Relaxed structures: LiCaSb

Films of LiCaSb with (001) faces were cut to different thicknesses. Each has the bulk's composition, and bare surfaces. The in-plane lattice was held at the bulk's, and all atoms relaxed.

LiCaSb (Pnma), relaxed in PBEsol (VASP):
{"group": "Pnma", "cell": {"a": 7.562, "b": 4.604, "c": 8.215}, "sites": [["Ca", "4c", 0.0087, 0.25, 0.2966], ["Li", "4c", 0.1532, 0.25, 0.9269], ["Sb", "4c", 0.2302, 0.75, 0.0989]]}

LiCaSb (Pnma), relaxed in LDA (Quantum ESPRESSO):
{"group": "Pnma", "cell": {"a": 7.442, "b": 4.54, "c": 8.057}, "sites": [["Ca", "4c", 0.0072, 0.25, 0.2948], ["Li", "4c", 0.1539, 0.25, 0.9264], ["Sb", "4c", 0.2297, 0.75, 0.0976]]}

LiCaSb (Pnma), relaxed in r2SCAN (GPAW):
{"group": "Pnma", "cell": {"a": 7.664, "b": 4.637, "c": 8.323}, "sites": [["Ca", "4c", 0.0103, 0.25, 0.2972], ["Li", "4c", 0.1517, 0.25, 0.9273], ["Sb", "4c", 0.2316, 0.75, 0.0993]]}

LiCaSb (Pnma), relaxed in WC (SIESTA):
{"group": "Pnma", "cell": {"a": 7.567, "b": 4.618, "c": 8.246}, "sites": [["Ca", "4c", 0.009, 0.25, 0.2962], ["Li", "4c", 0.1535, 0.25, 0.9271], ["Sb", "4c", 0.2314, 0.75, 0.0989]]}

The (001) surface of LiCaSb (Pnma), 4.1 Å film, relaxed in PBEsol (VASP):
6
Lattice="7.5629 0 0 0 4.6038 0 0 0 16.3418" pbc="T T F"
Ca 3.842 3.453 6.751
Sb 5.711 1.151 7.228
Li 7.134 3.453 7.473
Li 0.429 1.151 8.869
Sb 1.852 3.453 9.114
Ca 3.721 1.151 9.591

The (001) surface of LiCaSb (Pnma), 4.1 Å film, relaxed in LDA (Quantum ESPRESSO):
6
Lattice="7.4415 0 0 0 4.5413 0 0 0 16.3418" pbc="T T F"
Ca 3.78 3.406 6.763
Sb 5.623 1.135 7.251
Li 7.021 3.406 7.478
Li 0.42 1.135 8.863
Sb 1.819 3.406 9.091
Ca 3.662 1.135 9.579

The (001) surface of LiCaSb (Pnma), 4.1 Å film, relaxed in r2SCAN (GPAW):
6
Lattice="7.6593 0 0 0 4.643 0 0 0 16.3418" pbc="T T F"
Ca 3.913 3.482 6.741
Sb 5.783 1.161 7.242
Li 7.22 3.482 7.473
Li 0.44 1.161 8.869
Sb 1.876 3.482 9.1
Ca 3.746 1.161 9.6

The (001) surface of LiCaSb (Pnma), 4.1 Å film, relaxed in WC (SIESTA):
6
Lattice="7.5679 0 0 0 4.618 0 0 0 16.3418" pbc="T T F"
Ca 3.805 3.463 6.756
Sb 5.69 1.154 7.176
Li 7.131 3.463 7.475
Li 0.437 1.154 8.867
Sb 1.878 3.463 9.166
Ca 3.763 1.154 9.586

The (001) surface of LiCaSb (Pnma), 8.2 Å film, relaxed in PBEsol (VASP):
12
Lattice="7.5629 0 0 0 4.6038 0 0 0 20.4534" pbc="T T F"
Ca 3.946 3.453 6.786
Sb 5.741 1.151 7.386
Li 0.892 1.151 7.559
Li 6.546 3.453 8.618
Sb 1.758 3.453 8.942
Ca 3.804 1.151 9.86
Ca 0.023 1.151 10.594
Sb 5.54 3.453 11.512
Li 2.765 3.453 11.835
Li 4.673 1.151 12.894
Sb 1.96 1.151 13.067
Ca 0.165 3.453 13.668

The (001) surface of LiCaSb (Pnma), 8.2 Å film, relaxed in LDA (Quantum ESPRESSO):
12
Lattice="7.4415 0 0 0 4.5413 0 0 0 20.4534" pbc="T T F"
Ca 3.886 3.406 6.834
Sb 5.652 1.135 7.456
Li 0.884 1.135 7.602
Li 6.445 3.406 8.649
Sb 1.729 3.406 8.961
Ca 3.73 1.135 9.88
Ca 0.009 1.135 10.573
Sb 5.45 3.406 11.492
Li 2.724 3.406 11.805
Li 4.604 1.135 12.852
Sb 1.931 1.135 12.997
Ca 0.165 3.406 13.619

The (001) surface of LiCaSb (Pnma), 8.2 Å film, relaxed in r2SCAN (GPAW):
12
Lattice="7.6593 0 0 0 4.643 0 0 0 20.4534" pbc="T T F"
Ca 4.004 3.482 6.753
Sb 5.804 1.161 7.352
Li 0.87 1.161 7.529
Li 6.658 3.482 8.556
Sb 1.786 3.482 8.907
Ca 3.856 1.161 9.857
Ca 0.026 1.161 10.596
Sb 5.616 3.482 11.546
Li 2.828 3.482 11.898
Li 4.7 1.161 12.925
Sb 1.974 1.161 13.101
Ca 0.174 3.482 13.7

The (001) surface of LiCaSb (Pnma), 8.2 Å film, relaxed in WC (SIESTA):
12
Lattice="7.5679 0 0 0 4.618 0 0 0 20.4534" pbc="T T F"
Ca 3.933 3.463 6.784
Sb 5.728 1.154 7.342
Li 0.896 1.154 7.537
Li 6.544 3.463 8.606
Sb 1.772 3.463 8.956
Ca 3.831 1.154 9.848
Ca 0.047 1.154 10.605
Sb 5.556 3.463 11.497
Li 2.76 3.463 11.847
Li 4.68 1.154 12.917
Sb 1.944 1.154 13.112
Ca 0.149 3.463 13.67

The (001) surface of LiCaSb (Pnma), 12.3 Å film, relaxed in PBEsol (VASP):
18
Lattice="7.5629 0 0 0 4.6038 0 0 0 24.5649" pbc="T T F"
Ca 3.922 3.453 6.783
Sb 5.715 1.151 7.366
Li 0.858 1.151 7.575
Li 6.513 3.453 8.624
Sb 1.73 3.453 8.945
Ca 3.828 1.151 9.879
Ca 0.028 1.151 10.63
Sb 5.527 3.453 11.486
Li 2.62 3.453 11.667
Li 4.943 1.151 12.898
Sb 2.035 1.151 13.079
Ca 7.535 3.453 13.935
Ca 3.735 3.453 14.685
Sb 5.833 1.151 15.62
Li 1.05 1.151 15.94
Li 6.705 3.453 16.99
Sb 1.848 3.453 17.199
Ca 3.641 1.151 17.782

The (001) surface of LiCaSb (Pnma), 12.3 Å film, relaxed in LDA (Quantum ESPRESSO):
18
Lattice="7.4415 0 0 0 4.5413 0 0 0 24.5649" pbc="T T F"
Ca 3.858 3.406 6.874
Sb 5.623 1.135 7.48
Li 0.844 1.135 7.657
Li 6.405 3.406 8.703
Sb 1.697 3.406 9.005
Ca 3.749 1.135 9.941
Ca 0.017 1.135 10.65
Sb 5.435 3.406 11.509
Li 2.574 3.406 11.676
Li 4.867 1.135 12.889
Sb 2.007 1.135 13.055
Ca 7.425 3.406 13.915
Ca 3.692 3.406 14.624
Sb 5.745 1.135 15.56
Li 1.037 1.135 15.862
Li 6.598 3.406 16.908
Sb 1.819 3.406 17.085
Ca 3.583 1.135 17.691

The (001) surface of LiCaSb (Pnma), 12.3 Å film, relaxed in r2SCAN (GPAW):
18
Lattice="7.6593 0 0 0 4.643 0 0 0 24.5649" pbc="T T F"
Ca 3.986 3.482 6.725
Sb 5.787 1.161 7.301
Li 0.849 1.161 7.526
Li 6.629 3.482 8.539
Sb 1.766 3.482 8.894
Ca 3.891 1.161 9.85
Ca 0.036 1.161 10.608
Sb 5.607 3.482 11.482
Li 2.661 3.482 11.659
Li 4.999 1.161 12.906
Sb 2.052 1.161 13.083
Ca 7.623 3.482 13.957
Ca 3.768 3.482 14.715
Sb 5.893 1.161 15.671
Li 1.031 1.161 16.026
Li 6.81 3.482 17.039
Sb 1.872 3.482 17.264
Ca 3.674 1.161 17.84

The (001) surface of LiCaSb (Pnma), 12.3 Å film, relaxed in WC (SIESTA):
18
Lattice="7.5679 0 0 0 4.618 0 0 0 24.5649" pbc="T T F"
Ca 3.898 3.463 6.779
Sb 5.691 1.154 7.322
Li 0.851 1.154 7.54
Li 6.506 3.463 8.603
Sb 1.731 3.463 8.951
Ca 3.84 1.154 9.869
Ca 0.03 1.154 10.625
Sb 5.538 3.463 11.482
Li 2.62 3.463 11.668
Li 4.948 1.154 12.897
Sb 2.03 1.154 13.083
Ca 7.538 3.463 13.94
Ca 3.728 3.463 14.696
Sb 5.837 1.154 15.614
Li 1.062 1.154 15.962
Li 6.717 3.463 17.025
Sb 1.877 3.463 17.243
Ca 3.67 1.154 17.785

The (001) surface of LiCaSb (Pnma), 16.4 Å film, relaxed in PBEsol (VASP):
24
Lattice="7.5629 0 0 0 4.6038 0 0 0 28.6765" pbc="T T F"
Ca 3.93 3.453 6.785
Sb 5.726 1.151 7.358
Li 0.868 1.151 7.579
Li 6.522 3.453 8.626
Sb 1.741 3.453 8.954
Ca 3.846 1.151 9.877
Ca 0.039 1.151 10.634
Sb 5.54 3.453 11.48
Li 2.638 3.453 11.675
Li 4.96 1.151 12.897
Sb 2.053 1.151 13.078
Ca 7.514 3.453 13.963
Ca 3.732 3.453 14.713
Sb 5.835 1.151 15.598
Li 1.178 1.151 15.78
Li 6.42 3.453 17.001
Sb 1.759 3.453 17.197
Ca 3.821 1.151 18.042
Ca 0.065 1.151 18.8
Sb 5.523 3.453 19.723
Li 2.74 3.453 20.051
Li 4.649 1.151 21.098
Sb 1.945 1.151 21.318
Ca 0.149 3.453 21.892

The (001) surface of LiCaSb (Pnma), 16.4 Å film, relaxed in LDA (Quantum ESPRESSO):
24
Lattice="7.4415 0 0 0 4.5413 0 0 0 28.6765" pbc="T T F"
Ca 3.867 3.406 6.913
Sb 5.636 1.135 7.51
Li 0.857 1.135 7.714
Li 6.418 3.406 8.736
Sb 1.71 3.406 9.053
Ca 3.77 1.135 9.979
Ca 0.027 1.135 10.694
Sb 5.448 3.406 11.546
Li 2.588 3.406 11.723
Li 4.897 1.135 12.936
Sb 2.026 1.135 13.092
Ca 7.406 3.406 13.985
Ca 3.686 3.406 14.692
Sb 5.747 1.135 15.585
Li 1.176 1.135 15.741
Li 6.308 3.406 16.954
Sb 1.727 3.406 17.131
Ca 3.747 1.135 17.983
Ca 0.049 1.135 18.697
Sb 5.43 3.406 19.624
Li 2.698 3.406 19.94
Li 4.578 1.135 20.963
Sb 1.915 1.135 21.166
Ca 0.147 3.406 21.764

The (001) surface of LiCaSb (Pnma), 16.4 Å film, relaxed in r2SCAN (GPAW):
24
Lattice="7.6593 0 0 0 4.643 0 0 0 28.6765" pbc="T T F"
Ca 3.981 3.482 6.703
Sb 5.785 1.161 7.275
Li 0.842 1.161 7.498
Li 6.613 3.482 8.542
Sb 1.768 3.482 8.881
Ca 3.903 1.161 9.822
Ca 0.051 1.161 10.593
Sb 5.62 3.482 11.45
Li 2.704 3.482 11.646
Li 5.011 1.161 12.879
Sb 2.074 1.161 13.062
Ca 7.604 3.482 13.955
Ca 3.775 3.482 14.722
Sb 5.904 1.161 15.615
Li 1.181 1.161 15.797
Li 6.534 3.482 17.031
Sb 1.791 3.482 17.226
Ca 3.881 1.161 18.083
Ca 0.073 1.161 18.855
Sb 5.597 3.482 19.795
Li 2.784 3.482 20.134
Li 4.672 1.161 21.179
Sb 1.955 1.161 21.402
Ca 0.151 3.482 21.974

The (001) surface of LiCaSb (Pnma), 16.4 Å film, relaxed in WC (SIESTA):
24
Lattice="7.5679 0 0 0 4.618 0 0 0 28.6765" pbc="T T F"
Ca 3.915 3.463 6.79
Sb 5.711 1.154 7.323
Li 0.872 1.154 7.568
Li 6.519 3.463 8.616
Sb 1.749 3.463 8.967
Ca 3.862 1.154 9.871
Ca 0.042 1.154 10.636
Sb 5.554 3.463 11.48
Li 2.643 3.463 11.677
Li 4.965 1.154 12.895
Sb 2.051 1.154 13.078
Ca 7.524 3.463 13.969
Ca 3.74 3.463 14.708
Sb 5.835 1.154 15.599
Li 1.181 1.154 15.782
Li 6.427 3.463 17
Sb 1.77 3.463 17.197
Ca 3.826 1.154 18.041
Ca 0.078 1.154 18.805
Sb 5.533 3.463 19.709
Li 2.735 3.463 20.061
Li 4.656 1.154 21.109
Sb 1.927 1.154 21.353
Ca 0.132 3.463 21.886
